Relaxed structures: TaW2MoS8

A uniaxial stress strained TaW2MoS8 along [100]. Positive strain is tensile. Indices refer to the conventional cell of the ordered crystal (Pmm2). On the hexagonal axes of the simpler crystal in which Mo and Ta aren't told apart, [100] is of the type <11-20>. The atoms and the rest of the lattice relaxed, so that the only stress is the imposed one.

TaW2MoS8 (Pmm2), relaxed in LDA (SIESTA):
{"group": "Pmm2", "cell": {"a": 3.167, "b": 11.769, "c": 5.489}, "sites": [["Mo", "1b", 0, 0.5, 0.3343], ["S", "2g", 0, 0.132, 0.3333], ["S", "2g", 0, 0.3665, 0.664], ["S", "2h", 0.5, 0.1319, 0.8331], ["S", "2h", 0.5, 0.368, 0.1699], ["Ta", "1d", 0.5, 0.5, 0.8318], ["W", "1a", 0, 0, 0.6665], ["W", "1c", 0.5, 0, 0.1666]]}

TaW2MoS8 (Pmm2), -1% uniaxial strain along [100], relaxed in r2SCAN+rVV10 (VASP):
{"group": "Pmm2", "cell": {"a": 3.185, "b": 12.319, "c": 5.59}, "sites": [["Mo", "1b", 0, 0.5, 0.3343], ["S", "2g", 0, 0.1258, 0.3346], ["S", "2g", 0, 0.3721, 0.6623], ["S", "2h", 0.5, 0.1258, 0.8345], ["S", "2h", 0.5, 0.3742, 0.1692], ["Ta", "1d", 0.5, 0.5, 0.83], ["W", "1a", 0, 0, 0.6672], ["W", "1c", 0.5, 0, 0.1672]]}

TaW2MoS8 (Pmm2), -1% uniaxial strain along [100], relaxed in rev-vdW-DF2 (VASP):
{"group": "Pmm2", "cell": {"a": 3.179, "b": 12.233, "c": 5.578}, "sites": [["Mo", "1b", 0, 0.5, 0.3339], ["S", "2g", 0, 0.1279, 0.3345], ["S", "2g", 0, 0.3701, 0.662], ["S", "2h", 0.5, 0.1279, 0.8344], ["S", "2h", 0.5, 0.372, 0.1695], ["Ta", "1d", 0.5, 0.5, 0.831], ["W", "1a", 0, 0, 0.6671], ["W", "1c", 0.5, 0, 0.1671]]}

TaW2MoS8 (Pmm2), -1% uniaxial strain along [100], relaxed in LDA (SIESTA):
{"group": "Pmm2", "cell": {"a": 3.135, "b": 11.779, "c": 5.501}, "sites": [["Mo", "1b", 0, 0.5, 0.334], ["S", "2g", 0, 0.1322, 0.3344], ["S", "2g", 0, 0.3662, 0.6629], ["S", "2h", 0.5, 0.1322, 0.8342], ["S", "2h", 0.5, 0.3678, 0.1688], ["Ta", "1d", 0.5, 0.5, 0.8317], ["W", "1a", 0, 0, 0.6668], ["W", "1c", 0.5, 0, 0.1669]]}

TaW2MoS8 (Pmm2), -2% uniaxial strain along [100], relaxed in r2SCAN+rVV10 (VASP):
{"group": "Pmm2", "cell": {"a": 3.153, "b": 12.336, "c": 5.603}, "sites": [["Mo", "1b", 0, 0.5, 0.3339], ["S", "2g", 0, 0.126, 0.3357], ["S", "2g", 0, 0.3719, 0.6612], ["S", "2h", 0.5, 0.126, 0.8356], ["S", "2h", 0.5, 0.374, 0.168], ["Ta", "1d", 0.5, 0.5, 0.8298], ["W", "1a", 0, 0, 0.6677], ["W", "1c", 0.5, 0, 0.1677]]}

TaW2MoS8 (Pmm2), -2% uniaxial strain along [100], relaxed in rev-vdW-DF2 (VASP):
{"group": "Pmm2", "cell": {"a": 3.147, "b": 12.25, "c": 5.59}, "sites": [["Mo", "1b", 0, 0.5, 0.3335], ["S", "2g", 0, 0.1281, 0.3357], ["S", "2g", 0, 0.3698, 0.6607], ["S", "2h", 0.5, 0.1281, 0.8356], ["S", "2h", 0.5, 0.3718, 0.1682], ["Ta", "1d", 0.5, 0.5, 0.8307], ["W", "1a", 0, 0, 0.6676], ["W", "1c", 0.5, 0, 0.1676]]}

TaW2MoS8 (Pmm2), -2% uniaxial strain along [100], relaxed in LDA (SIESTA):
{"group": "Pmm2", "cell": {"a": 3.104, "b": 11.792, "c": 5.513}, "sites": [["Mo", "1b", 0, 0.5, 0.3343], ["S", "2g", 0, 0.1325, 0.3349], ["S", "2g", 0, 0.3659, 0.6624], ["S", "2h", 0.5, 0.1324, 0.8347], ["S", "2h", 0.5, 0.3675, 0.1682], ["Ta", "1d", 0.5, 0.5, 0.8322], ["W", "1a", 0, 0, 0.6665], ["W", "1c", 0.5, 0, 0.1666]]}

TaW2MoS8 (Pmm2), -3% uniaxial strain along [100], relaxed in r2SCAN+rVV10 (VASP):
{"group": "Pmm2", "cell": {"a": 3.121, "b": 12.353, "c": 5.615}, "sites": [["Mo", "1b", 0, 0.5, 0.3336], ["S", "2g", 0, 0.1262, 0.3367], ["S", "2g", 0, 0.3716, 0.6601], ["S", "2h", 0.5, 0.1261, 0.8366], ["S", "2h", 0.5, 0.3738, 0.167], ["Ta", "1d", 0.5, 0.5, 0.8296], ["W", "1a", 0, 0, 0.668], ["W", "1c", 0.5, 0, 0.168]]}

TaW2MoS8 (Pmm2), -3% uniaxial strain along [100], relaxed in rev-vdW-DF2 (VASP):
{"group": "Pmm2", "cell": {"a": 3.115, "b": 12.267, "c": 5.602}, "sites": [["Mo", "1b", 0, 0.5, 0.3332], ["S", "2g", 0, 0.1283, 0.3368], ["S", "2g", 0, 0.3696, 0.6596], ["S", "2h", 0.5, 0.1283, 0.8367], ["S", "2h", 0.5, 0.3716, 0.1671], ["Ta", "1d", 0.5, 0.5, 0.8306], ["W", "1a", 0, 0, 0.6679], ["W", "1c", 0.5, 0, 0.1679]]}

TaW2MoS8 (Pmm2), -3% uniaxial strain along [100], relaxed in LDA (SIESTA):
{"group": "Pmm2", "cell": {"a": 3.072, "b": 11.806, "c": 5.525}, "sites": [["Mo", "1b", 0, 0.5, 0.3342], ["S", "2g", 0, 0.1327, 0.3358], ["S", "2g", 0, 0.3656, 0.6614], ["S", "2h", 0.5, 0.1327, 0.8356], ["S", "2h", 0.5, 0.3672, 0.1672], ["Ta", "1d", 0.5, 0.5, 0.8323], ["W", "1a", 0, 0, 0.6667], ["W", "1c", 0.5, 0, 0.1667]]}

TaW2MoS8 (Pmm2), -3% uniaxial strain along [100], other dimensions held, relaxed in r2SCAN+rVV10 (VASP):
{"group": "Pmm2", "cell": {"a": 3.121, "b": 12.305, "c": 5.577}, "sites": [["Mo", "1b", 0, 0.5, 0.3338], ["S", "2g", 0, 0.1269, 0.3361], ["S", "2g", 0, 0.3709, 0.6608], ["S", "2h", 0.5, 0.1269, 0.836], ["S", "2h", 0.5, 0.373, 0.1676], ["Ta", "1d", 0.5, 0.5, 0.83], ["W", "1a", 0, 0, 0.6677], ["W", "1c", 0.5, 0, 0.1677]]}

TaW2MoS8 (Pmm2), -3% uniaxial strain along [100], other dimensions held, relaxed in rev-vdW-DF2 (VASP):
{"group": "Pmm2", "cell": {"a": 3.115, "b": 12.219, "c": 5.566}, "sites": [["Mo", "1b", 0, 0.5, 0.3333], ["S", "2g", 0, 0.129, 0.3362], ["S", "2g", 0, 0.3688, 0.6602], ["S", "2h", 0.5, 0.1291, 0.8361], ["S", "2h", 0.5, 0.3708, 0.1677], ["Ta", "1d", 0.5, 0.5, 0.8309], ["W", "1a", 0, 0, 0.6677], ["W", "1c", 0.5, 0, 0.1677]]}

TaW2MoS8 (Pmm2), -3% uniaxial strain along [100], other dimensions held, relaxed in LDA (SIESTA):
{"group": "Pmm2", "cell": {"a": 3.072, "b": 11.766, "c": 5.489}, "sites": [["Mo", "1b", 0, 0.5, 0.3344], ["S", "2g", 0, 0.1334, 0.3351], ["S", "2g", 0, 0.3649, 0.6621], ["S", "2h", 0.5, 0.1334, 0.8349], ["S", "2h", 0.5, 0.3665, 0.1679], ["Ta", "1d", 0.5, 0.5, 0.8327], ["W", "1a", 0, 0, 0.6664], ["W", "1c", 0.5, 0, 0.1664]]}
